Relaxed structures: Sb2Te3

In a sheet of Sb2Te3, every Sb atom was replaced by In or Bi. Each began in the structure of Sb2Te3, and the atoms and the in-plane lattice relaxed within its symmetry.

A sheet of In2Te3, held on the lattice of Sb2Te3, relaxed in PBE (VASP):
5
Lattice="4.3122 0 0 -2.1561 3.7345 0 0 0 20.3511" pbc="T T F"
Te 0 2.49 6.66
In 2.156 1.245 8.163
Te 0 0 10.176
In 0 2.49 12.188
Te 2.156 1.245 13.691
